Relaxed structures: Ag

In pure Ag, one Ag atom in 27 was replaced by Mg or Au. All runs used one cell of 27 atoms, in which the atoms and the lattice relaxed.

Mg substituting for Ag in Ag (Fm-3m), 1 in 27, relaxed in PBEsol (VASP):
{"group": "Fm-3m", "cell": {"a": 12.168}, "sites": [["Ag", "24e", 0, 0, 0.3334], ["Ag", "32f", 0.1667, 0.1667, 0.3333], ["Ag", "48h", 0, 0.1666, 0.1666], ["Mg", "4a", 0, 0, 0]]}
